Computed properties of Cs3CrF6 (Fm-3m)

Cs3CrF6 was derived from Rb3CrF6 (Fm-3m) by replacing Rb by Cs.

The geometry is from HSE06 (our DFT code, 420 eV cutoff) under symmetry constraints. Single-point runs followed with LDA+U (VASP; U = 3 eV on Cr d). Values from r2SCAN (our DFT code) follow a separate relaxation.

Computing times, on virtual CPUs of a shared AMD EPYC server
Method | k-points | One run
HSE06 (our DFT code) | 5×5×5 | 37 s on 6 CPUs
r2SCAN (our DFT code) | 5×5×5 | 35 s on 1 CPU
LDA+U (VASP) | 5×5×5 | not given
r2SCAN+rVV10 (our DFT code) | 5×5×5 | 26 s on 1 CPU
DD-RSH-CAM (our DFT code) | 3×3×3 | 38 s on 2 CPUs
One run is the wall time to compute the 10-atom cell from scratch, at fixed geometry with those k-points, plus any analysis of its bands, orbitals and charges, which differs between methods. One run of DD-RSH-CAM (our DFT code) leaves out the run for its permittivity.

A machine-learned potential finds that this structure, once disturbed, distorts and gains at least 7 meV per atom. Bulk Cs3CrF6 was computed with parallel spins. At its relaxed geometry under PBEsol, the lower of two antiparallel starts ends within 15 meV per magnetic atom, so the true order is left open.

data_Cs3CrF6
_symmetry_space_group_name_H-M 'Fm-3m'
_symmetry_Int_Tables_number 225
_cell_length_a 9.483
_cell_length_b 9.483
_cell_length_c 9.483
_cell_angle_alpha 90
_cell_angle_beta 90
_cell_angle_gamma 90
loop_
_atom_site_label
_atom_site_fract_x
_atom_site_fract_y
_atom_site_fract_z
F1 0 0 0.2978
Cr1 0 0 0.5
Cs1 0 0 0
Cs2 0.25 0.25 0.25

Property | HSE06 | r2SCAN | LDA+U
Band gap (eV) | 5.98 | 3.73 | 3.67
Formation energy (eV/atom) | −2.999 | −3.119 | n/a
Spin moment per atom (μB) | 0.30 | 0.30 | 0.30
Volume per atom (Å³) | 21.32 | 20.85 | n/a

The hybrid DD-RSH-CAM in our DFT code disagrees on the band gap, giving 11.05 eV. TASK in the program GPAW has no result, as it didn't converge within the allowed steps. The Bethe-Salpeter method HSE06+BSE in the program VASP has no result, as its attraction between an electron and a hole came out nearly as large as the gap, or larger.

At 0 K, PBEsol in our DFT code finds it unstable, with imaginary vibration at the zone centre (down to 57i cm⁻¹).